Relaxed structures: SiO2

The crystal structure of SiO2 was changed from C2 to P41212, anatase or P3221. The composition was held, and the atoms and the lattice relaxed within each structure's symmetry.

SiO2 (P41212), relaxed in WC (SIESTA):
{"group": "P4_12_12", "cell": {"a": 4.837, "c": 6.604}, "sites": [["O", "8b", 0.1482, 0.2286, 0.7979], ["Si", "4a", 0.1798, 0.8202, 0.25]]}

SiO2 (I41/amd), relaxed in WC (SIESTA):
{"group": "I4_1/amd", "origin": 2, "cell": {"a": 3.511, "c": 8.483}, "sites": [["O", "8e", 0, 0.25, 0.0833], ["Si", "4a", 0, 0.25, 0.875]]}

SiO2 (P3221), relaxed in WC (SIESTA):
{"group": "P3_221", "cell": {"a": 4.837, "c": 5.351}, "sites": [["O", "6c", 0.1168, 0.7129, 0.565], ["Si", "3a", 0, 0.4585, "1/3"]]}
